Relaxed structures: MgSe

Superlattices of MgSe and ZnSe were built with (001) interfaces. Each has n planes of Mg and then n of Zn, and n was varied. Each stands free: its atoms and lattice relaxed, so the two kinds of layer share one in-plane lattice. The two pure crystals are given unstrained, in the same structure.

MgSe (P42/mnm), relaxed in HSE06 (VASP):
{"group": "P4_2/mnm", "cell": {"a": 7.174, "c": 4.261}, "sites": [["Mg", "4f", 0.1721, 0.1721, 0], ["Se", "4g", 0.1888, 0.8112, 0]]}

MgSe (P42/mnm), relaxed in PBEsol (VASP):
{"group": "P4_2/mnm", "cell": {"a": 7.148, "c": 4.271}, "sites": [["Mg", "4f", 0.1723, 0.1723, 0], ["Se", "4g", 0.1895, 0.8105, 0]]}

MgZnSe2 (Cmmm), 1 + 1 superlattice, relaxed in HSE06 (VASP):
{"group": "Cmmm", "cell": {"a": 9.89, "b": 10.117, "c": 4.143}, "sites": [["Mg", "4j", 0, 0.3256, 0.5], ["Se", "4h", 0.193, 0.5, 0.5], ["Se", "4i", 0, 0.1813, 0], ["Zn", "4g", 0.1711, 0, 0]]}

MgZnSe2 (Cmmm), 1 + 1 superlattice, relaxed in PBEsol (VASP):
{"group": "Cmmm", "cell": {"a": 9.807, "b": 10.103, "c": 4.116}, "sites": [["Mg", "4j", 0, 0.3255, 0.5], ["Se", "4h", 0.1944, 0.5, 0.5], ["Se", "4i", 0, 0.1797, 0], ["Zn", "4g", 0.1708, 0, 0]]}

MgZnSe2 (Cmmm), 1 + 1 superlattice, relaxed in r2SCAN (VASP):
{"group": "Cmmm", "cell": {"a": 9.829, "b": 10.095, "c": 4.131}, "sites": [["Mg", "4j", 0, 0.3262, 0.5], ["Se", "4h", 0.1946, 0.5, 0.5], ["Se", "4i", 0, 0.1819, 0], ["Zn", "4g", 0.1699, 0, 0]]}

MgZnSe2 (P-421m), 2 + 2 superlattice, relaxed in PBEsol (VASP):
{"group": "P-42_1m", "cell": {"a": 6.993, "c": 8.307}, "sites": [["Mg", "4e", 0.1735, 0.3265, 0.6304], ["Se", "4e", 0.1815, 0.6815, 0.1159], ["Se", "4e", 0.1958, 0.6958, 0.6344], ["Zn", "4e", 0.1727, 0.3273, 0.118]]}

MgZnSe2 (P-421m), 2 + 2 superlattice, relaxed in r2SCAN (VASP):
{"group": "P-42_1m", "cell": {"a": 7.01, "c": 8.318}, "sites": [["Mg", "4e", 0.1727, 0.3273, 0.6299], ["Se", "4e", 0.183, 0.683, 0.117], ["Se", "4e", 0.1953, 0.6953, 0.6331], ["Zn", "4e", 0.1724, 0.3276, 0.1189]]}

ZnSe (P42/mnm), relaxed in HSE06 (VASP):
{"group": "P4_2/mnm", "cell": {"a": 6.94, "c": 4.048}, "sites": [["Se", "4g", 0.1863, 0.8137, 0], ["Zn", "4f", 0.1739, 0.1739, 0]]}
